Relaxed structures: KTcCl6

Shear strain was applied to KTcCl6 between [1-100] and [11-20]. The strain is the decrease of the right angle between them, in hundredths of a radian. Indices refer to the conventional cell of the ordered crystal (R-3m). Only the atoms relaxed in the strained cells.

KTcCl6 (R-3m), relaxed in PBEsol (VASP):
{"group": "R-3m", "cell": {"a": 9.139, "c": 8.313}, "sites": [["Cl", "18h", 0.0969, 0.5485, 0.3258], ["K", "3a", 0, 0, 0], ["Tc", "3b", 0, 0, 0.5]]}

KTcCl6 (R-3m), +1.12% shear strain between [1-100] and [11-20], relaxed in r2SCAN (VASP):
{"group": "P-1", "cell": {"a": 6.009, "b": 6.033, "c": 6.055, "alpha": 100.63, "beta": 100.23, "gamma": 99.82}, "sites": [["Cl", "2i", 0.2237, 0.5753, 0.2239], ["Cl", "2i", 0.2239, 0.223, 0.5718], ["Cl", "2i", 0.4201, 0.7753, 0.7758], ["K", "1a", 0, 0, 0], ["Tc", "1h", 0.5, 0.5, 0.5]]}

KTcCl6 (R-3m), +1.12% shear strain between [1-100] and [11-20], relaxed in PBEsol (VASP):
{"group": "P-1", "cell": {"a": 5.937, "b": 5.96, "c": 5.982, "alpha": 100.52, "beta": 100.12, "gamma": 99.72}, "sites": [["Cl", "2i", 0.2224, 0.2221, 0.5734], ["Cl", "2i", 0.2225, 0.5773, 0.2228], ["Cl", "2i", 0.419, 0.7769, 0.7771], ["K", "1a", 0, 0, 0], ["Tc", "1h", 0.5, 0.5, 0.5]]}

KTcCl6 (R-3m), +2.25% shear strain between [1-100] and [11-20], relaxed in r2SCAN (VASP):
{"group": "P-1", "cell": {"a": 5.986, "b": 6.033, "c": 6.079, "alpha": 101.04, "beta": 100.23, "gamma": 99.41}, "sites": [["Cl", "2i", 0.2235, 0.2227, 0.5679], ["Cl", "2i", 0.2239, 0.5754, 0.2237], ["Cl", "2i", 0.4163, 0.775, 0.7753], ["K", "1a", 0, 0, 0], ["Tc", "1h", 0.5, 0.5, 0.5]]}

KTcCl6 (R-3m), +2.25% shear strain between [1-100] and [11-20], relaxed in PBEsol (VASP):
{"group": "P-1", "cell": {"a": 5.914, "b": 5.96, "c": 6.005, "alpha": 100.93, "beta": 100.12, "gamma": 99.31}, "sites": [["Cl", "2i", 0.222, 0.2218, 0.5698], ["Cl", "2i", 0.2225, 0.5772, 0.2228], ["Cl", "2i", 0.4152, 0.7767, 0.7766], ["K", "1a", 0, 0, 0], ["Tc", "1h", 0.5, 0.5, 0.5]]}

KTcCl6 (R-3m), +3.38% shear strain between [1-100] and [11-20], relaxed in r2SCAN (VASP):
{"group": "P-1", "cell": {"a": 5.963, "b": 6.033, "c": 6.102, "alpha": 101.44, "beta": 100.23, "gamma": 99.0}, "sites": [["Cl", "2i", 0.2229, 0.2225, 0.5641], ["Cl", "2i", 0.2243, 0.5754, 0.2233], ["Cl", "2i", 0.4123, 0.7749, 0.7745], ["K", "1a", 0, 0, 0], ["Tc", "1h", 0.5, 0.5, 0.5]]}

KTcCl6 (R-3m), +3.38% shear strain between [1-100] and [11-20], relaxed in PBEsol (VASP):
{"group": "P-1", "cell": {"a": 5.892, "b": 5.96, "c": 6.028, "alpha": 101.33, "beta": 100.13, "gamma": 98.89}, "sites": [["Cl", "2i", 0.2215, 0.2217, 0.5663], ["Cl", "2i", 0.2226, 0.5772, 0.2227], ["Cl", "2i", 0.4116, 0.7767, 0.7759], ["K", "1a", 0, 0, 0], ["Tc", "1h", 0.5, 0.5, 0.5]]}
